Relaxed structures: Mg4Ac8Ni4O23N

A second N atom was put on O sites at different distances from the first, in N-doped MgAc2NiO6. All runs used one cell of 40 atoms, in which the atoms and the lattice relaxed.

Mg4Ac8Ni4O23N (P4mm), spin-polarized, relaxed in r2SCAN:
{"group": "P4mm", "cell": {"a": 7.823, "c": 7.828}, "sites": [["Ac", "4d", 0.2482, 0.2482, 0.7505], ["Ac", "4d", 0.251, 0.251, 0.2503], ["Mg", "1a", 0, 0, 0.002], ["Mg", "1b", 0.5, 0.5, 0.004], ["Mg", "2c", 0, 0.5, 0.5006], ["N", "1b", 0.5, 0.5, 0.7346], ["Ni", "1a", 0, 0, 0.4996], ["Ni", "1b", 0.5, 0.5, 0.5029], ["Ni", "2c", 0, 0.5, 0.9996], ["O", "1a", 0, 0, 0.2607], ["O", "1a", 0, 0, 0.7403], ["O", "1b", 0.5, 0.5, 0.256], ["O", "2c", 0, 0.5, 0.24], ["O", "2c", 0, 0.5, 0.7601], ["O", "4e", 0, 0.2398, 0.5], ["O", "4e", 0, 0.2599, 0], ["O", "4f", 0.2397, 0.5, 0.9987], ["O", "4f", 0.2594, 0.5, 0.5003]]}

Mg4Ac8Ni4O23N (P4mm), spin-polarized, relaxed in PBEsol:
{"group": "P4mm", "cell": {"a": 7.777, "c": 7.781}, "sites": [["Ac", "4d", 0.2486, 0.2486, 0.7504], ["Ac", "4d", 0.2508, 0.2508, 0.2502], ["Mg", "1a", 0, 0, 0.0017], ["Mg", "1b", 0.5, 0.5, 0.0035], ["Mg", "2c", 0, 0.5, 0.5006], ["N", "1b", 0.5, 0.5, 0.7351], ["Ni", "1a", 0, 0, 0.4997], ["Ni", "1b", 0.5, 0.5, 0.5039], ["Ni", "2c", 0, 0.5, 0.9995], ["O", "1a", 0, 0, 0.2604], ["O", "1a", 0, 0, 0.7404], ["O", "1b", 0.5, 0.5, 0.2564], ["O", "2c", 0, 0.5, 0.2404], ["O", "2c", 0, 0.5, 0.7598], ["O", "4e", 0, 0.2402, 0.4999], ["O", "4e", 0, 0.2596, 0], ["O", "4f", 0.24, 0.5, 0.999], ["O", "4f", 0.2591, 0.5, 0.5001]]}

Mg2Ac4Ni2O11N (Pm), close pair, spin-polarized, relaxed in r2SCAN:
{"group": "Pm", "cell": {"a": 7.82, "b": 7.954, "c": 7.882, "beta": 91.56}, "sites": [["Ac", "2c", 0.2451, 0.2491, 0.7504], ["Ac", "2c", 0.2483, 0.244, 0.2544], ["Ac", "2c", 0.7495, 0.2453, 0.75], ["Ac", "2c", 0.7668, 0.228, 0.2356], ["Mg", "1a", 0.0081, 0, 0.9934], ["Mg", "1a", 0.4973, 0, 0.5038], ["Mg", "1b", 0.0019, 0.5, 0.4948], ["Mg", "1b", 0.5081, 0.5, 0.997], ["N", "1b", 0.5539, 0.5, 0.2909], ["N", "1b", 0.6822, 0.5, 0.396], ["Ni", "1a", 0.4991, 0, 0.0029], ["Ni", "1a", 0.9958, 0, 0.501], ["Ni", "1b", 0.0022, 0.5, 0.001], ["Ni", "1b", 0.4846, 0.5, 0.5161], ["O", "1a", 0.0022, 0, 0.2468], ["O", "1a", 0.01, 0, 0.7469], ["O", "1a", 0.2358, 0, 0.4922], ["O", "1a", 0.2635, 0, 0.016], ["O", "1a", 0.4855, 0, 0.7647], ["O", "1a", 0.5136, 0, 0.2429], ["O", "1a", 0.742, 0, 0.9875], ["O", "1a", 0.7562, 0, 0.5059], ["O", "1b", 0.029, 0.5, 0.237], ["O", "1b", 0.2473, 0.5, 0.9898], ["O", "1b", 0.2475, 0.5, 0.5282], ["O", "1b", 0.5354, 0.5, 0.7509], ["O", "1b", 0.7664, 0.5, 0.0223], ["O", "1b", 0.9699, 0.5, 0.7574], ["O", "2c", 0.0026, 0.2612, 0.9998], ["O", "2c", 0.486, 0.2606, 0.5132], ["O", "2c", 0.4996, 0.2391, 0.0066], ["O", "2c", 0.9834, 0.2527, 0.4973]]}

Mg2Ac4Ni2O11N (Pm), close pair, spin-polarized, relaxed in PBEsol:
{"group": "Pm", "cell": {"a": 7.792, "b": 7.899, "c": 7.807, "beta": 91.78}, "sites": [["Ac", "2c", 0.2472, 0.249, 0.7516], ["Ac", "2c", 0.2494, 0.2441, 0.2535], ["Ac", "2c", 0.7465, 0.2461, 0.7512], ["Ac", "2c", 0.7652, 0.2277, 0.2328], ["Mg", "1a", 0.0073, 0, 0.9917], ["Mg", "1a", 0.4979, 0, 0.5032], ["Mg", "1b", 0.5072, 0.5, 0.0006], ["Mg", "1b", 0.9985, 0.5, 0.4945], ["N", "1b", 0.5607, 0.5, 0.2929], ["N", "1b", 0.6874, 0.5, 0.4028], ["Ni", "1a", 0.499, 0, 0.0033], ["Ni", "1a", 0.9967, 0, 0.4993], ["Ni", "1b", 0.0009, 0.5, 0.0002], ["Ni", "1b", 0.4844, 0.5, 0.5161], ["O", "1a", 0.0021, 0, 0.253], ["O", "1a", 0.0099, 0, 0.7394], ["O", "1a", 0.2377, 0, 0.491], ["O", "1a", 0.2606, 0, 0.0164], ["O", "1a", 0.4847, 0, 0.7629], ["O", "1a", 0.5144, 0, 0.2443], ["O", "1a", 0.7444, 0, 0.9865], ["O", "1a", 0.7561, 0, 0.5052], ["O", "1b", 0.0288, 0.5, 0.2397], ["O", "1b", 0.2463, 0.5, 0.5296], ["O", "1b", 0.2464, 0.5, 0.9899], ["O", "1b", 0.5334, 0.5, 0.7525], ["O", "1b", 0.7647, 0.5, 0.0226], ["O", "1b", 0.9633, 0.5, 0.7516], ["O", "2c", 0.0011, 0.2573, 0.999], ["O", "2c", 0.4847, 0.2596, 0.513], ["O", "2c", 0.4998, 0.2411, 0.0073], ["O", "2c", 0.9897, 0.2432, 0.497]]}

Mg2Ac4Ni2O11N (P4/mmm), middle pair, spin-polarized, relaxed in r2SCAN:
{"group": "P4/mmm", "cell": {"a": 7.842, "c": 7.823}, "sites": [["Ac", "8r", 0.2487, 0.2487, 0.2499], ["Mg", "1a", 0, 0, 0], ["Mg", "1c", 0.5, 0.5, 0], ["Mg", "2e", 0, 0.5, 0.5], ["N", "2h", 0.5, 0.5, 0.2663], ["Ni", "1b", 0, 0, 0.5], ["Ni", "1d", 0.5, 0.5, 0.5], ["Ni", "2f", 0, 0.5, 0], ["O", "2g", 0, 0, 0.2602], ["O", "4i", 0, 0.5, 0.2399], ["O", "4l", 0, 0.2597, 0], ["O", "4m", 0, 0.2394, 0.5], ["O", "4n", 0.2396, 0.5, 0], ["O", "4o", 0.2582, 0.5, 0.5]]}

Mg2Ac4Ni2O11N (P4/mmm), middle pair, spin-polarized, relaxed in PBEsol:
{"group": "P4/mmm", "cell": {"a": 7.794, "c": 7.775}, "sites": [["Ac", "8r", 0.249, 0.249, 0.2499], ["Mg", "1a", 0, 0, 0], ["Mg", "1c", 0.5, 0.5, 0], ["Mg", "2e", 0, 0.5, 0.5], ["N", "2h", 0.5, 0.5, 0.2662], ["Ni", "1b", 0, 0, 0.5], ["Ni", "1d", 0.5, 0.5, 0.5], ["Ni", "2f", 0, 0.5, 0], ["O", "2g", 0, 0, 0.2601], ["O", "4i", 0, 0.5, 0.2403], ["O", "4l", 0, 0.2595, 0], ["O", "4m", 0, 0.2398, 0.5], ["O", "4n", 0.2399, 0.5, 0], ["O", "4o", 0.2578, 0.5, 0.5]]}

Mg2Ac4Ni2O11N (Pm), far pair, spin-polarized, relaxed in r2SCAN:
{"group": "Pm", "cell": {"a": 7.813, "b": 7.881, "c": 7.814, "beta": 90.01}, "sites": [["Ac", "2c", 0.2495, 0.2502, 0.7516], ["Ac", "2c", 0.2519, 0.2544, 0.2495], ["Ac", "2c", 0.749, 0.25, 0.2516], ["Ac", "2c", 0.751, 0.2458, 0.7491], ["Mg", "1a", 0.001, 0, 0.0021], ["Mg", "1a", 0.5041, 0, 0.5], ["Mg", "1b", 0.5021, 0.5, 0.0039], ["Mg", "1b", 0, 0.5, 0.5011], ["N", "1a", 0.2342, 0, 0.4988], ["N", "1b", 0.5024, 0.5, 0.7347], ["Ni", "1a", 0.0016, 0, 0.4997], ["Ni", "1a", 0.4982, 0, 0.0009], ["Ni", "1b", 0.501, 0.5, 0.5019], ["Ni", "1b", 0.9996, 0.5, 0.9982], ["O", "1a", 0.0027, 0, 0.2604], ["O", "1a", 0.0049, 0, 0.7407], ["O", "1a", 0.2595, 0, 0.0013], ["O", "1a", 0.4955, 0, 0.7598], ["O", "1a", 0.4974, 0, 0.2408], ["O", "1a", 0.7403, 0, 0.9997], ["O", "1a", 0.7557, 0, 0.5016], ["O", "1b", 0.0018, 0.5, 0.2398], ["O", "1b", 0.241, 0.5, 0.995], ["O", "1b", 0.26, 0.5, 0.5055], ["O", "1b", 0.4986, 0.5, 0.2552], ["O", "1b", 0.7407, 0.5, 0.502], ["O", "1b", 0.7602, 0.5, 0.998], ["O", "1b", 0.9989, 0.5, 0.76], ["O", "2c", 0.0001, 0.2607, 0.9991], ["O", "2c", 0.499, 0.2385, 0.0013], ["O", "2c", 0.5014, 0.2604, 0.4971], ["O", "2c", 0.9973, 0.2403, 0.5001]]}

Mg2Ac4Ni2O11N (Pm), far pair, spin-polarized, relaxed in PBEsol:
{"group": "Pm", "cell": {"a": 7.782, "b": 7.805, "c": 7.783, "beta": 90.06}, "sites": [["Ac", "2c", 0.2497, 0.2481, 0.7521], ["Ac", "2c", 0.2507, 0.2502, 0.2518], ["Ac", "2c", 0.7489, 0.2499, 0.7493], ["Ac", "2c", 0.752, 0.2518, 0.2506], ["Mg", "1a", 0.5002, 0, 0.5038], ["Mg", "1a", 0.9992, 0, 0.001], ["Mg", "1b", 0.4992, 0.5, 0.0002], ["Mg", "1b", 0.9959, 0.5, 0.5018], ["N", "1a", 0.486, 0, 0.2339], ["N", "1b", 0.2643, 0.5, 0.4856], ["Ni", "1a", 0.0004, 0, 0.4996], ["Ni", "1a", 0.4995, 0, 0.0033], ["Ni", "1b", 0.0004, 0.5, 0.0001], ["Ni", "1b", 0.4956, 0.5, 0.4984], ["O", "1a", 0.0151, 0, 0.26], ["O", "1a", 0.2401, 0, 0.5141], ["O", "1a", 0.2593, 0, 0.9853], ["O", "1a", 0.5149, 0, 0.7562], ["O", "1a", 0.7404, 0, 0.0145], ["O", "1a", 0.7599, 0, 0.4844], ["O", "1a", 0.9861, 0, 0.7405], ["O", "1b", 0.016, 0.5, 0.7607], ["O", "1b", 0.2398, 0.5, 0.0158], ["O", "1b", 0.4845, 0.5, 0.7403], ["O", "1b", 0.5142, 0.5, 0.2588], ["O", "1b", 0.743, 0.5, 0.5141], ["O", "1b", 0.7595, 0.5, 0.9853], ["O", "1b", 0.9855, 0.5, 0.2401], ["O", "2c", 0.0005, 0.2397, 0.4999], ["O", "2c", 0.4991, 0.2595, 0.4978], ["O", "2c", 0.4998, 0.2406, 0.9998], ["O", "2c", 0.9998, 0.26, 0.9998]]}
